InB2P2Sb (P3m1)

InB2P2Sb was modelled from GaB2P2Sb (P3m1; itself made from BP by substitution) by replacing Ga by In.

Method
We optimised the atoms and lattice with plane-wave r2SCAN in our DFT code, keeping the symmetry. We then ran RPA@r2SCAN (VASP) on the result. For comparison we relaxed it with PBEsol (our DFT code).

Computing times, on virtual CPUs of a shared AMD EPYC server
Method | k-points | One run
r2SCAN (our DFT code) | 12×12×4 | 48 s on 1 CPU
r2SCAN (VASP) | 12×12×4 | not given
PBEsol (our DFT code) | 12×12×4 | 30 s on 1 CPU
MS2 (GPAW) | 12×12×4 | not given
HSE06 (VASP) | 12×12×4 | not given
RPA@r2SCAN (VASP) | n/a | not given
One run is the wall time to compute the 6-atom cell from scratch, at fixed geometry with those k-points, plus any analysis of its bands, orbitals and charges, which differs between methods. HSE06 (VASP) takes its exact exchange from every second k-point along each axis. The RPA's time for a cell covers about twenty starts of its program, on the primitive cell and several k-meshes, which count as one run.

The formation energy's elemental references include orthorhombic P. The RPA's numerical error is about 5 meV per atom in a crystal with a clear gap and 15 in one without, or at times three times that, so it doesn't resolve smaller differences. The hardness isn't simulated, but is estimated as 0.151 times the shear modulus, by Teter's empirical rule. In tests on known covalent crystals, that was typically within 20% of the measured hardness, and at times 50% off. It leaves out the hardening of real samples by alloying, dopants and other defects.

Structure
data_InB2P2Sb
_symmetry_space_group_name_H-M 'P3m1'
_symmetry_Int_Tables_number 156
_cell_length_a 3.691
_cell_length_b 3.691
_cell_length_c 9.308
_cell_angle_alpha 90
_cell_angle_beta 90
_cell_angle_gamma 120
loop_
_atom_site_label
_atom_site_fract_x
_atom_site_fract_y
_atom_site_fract_z
B1 0.6667 0.3333 0.3397
B2 0.3333 0.6667 0.6678
P1 0 0 0.2765
P2 0.3333 0.6667 0.8773
In1 0 0 0.004
Sb1 0.6667 0.3333 0.5848

Properties
Property | r2SCAN | PBEsol | RPA@r2SCAN
Formation energy (eV/atom) | 0.166 | 0.230 | 0.152
Volume per atom (Å³) | 18.30 | 17.89 | n/a
Bulk modulus (GPa) | n/a | 90 | n/a
Vickers hardness estimate (GPa) | n/a | 7.0 | n/a

It has no band gap in r2SCAN.

Stability
At 0 K, PBEsol finds no imaginary vibration at the zone centre. In r2SCAN it is unstable against its elements.